Relaxed structures: Cu2GaAlO4

One point defect at a time was put into Cu2GaAlO4: Cu vacancy; Ga vacancy. The perfect cell has 32 atoms. Its lattice was held, and the atoms relaxed.

A neutral Ga vacancy in Cu2GaAlO4 (P-3m1), 32-atom cell, spin-polarized, relaxed in PBE:
{"group": "P-3m1", "cell": {"a": 5.897, "c": 11.48}, "sites": [["Al", "1a", 0, 0, 0], ["Al", "3e", 0, 0.5, 0], ["Cu", "2d", "1/3", "2/3", 0.7533], ["Cu", "6i", 0.1787, 0.3575, 0.2488], ["Ga", "3f", 0, 0.5, 0.5], ["O", "2d", "1/3", "2/3", 0.5938], ["O", "2d", "1/3", "2/3", 0.917], ["O", "6i", 0.1666, 0.3333, 0.0837], ["O", "6i", 0.177, 0.3539, 0.4046]]}
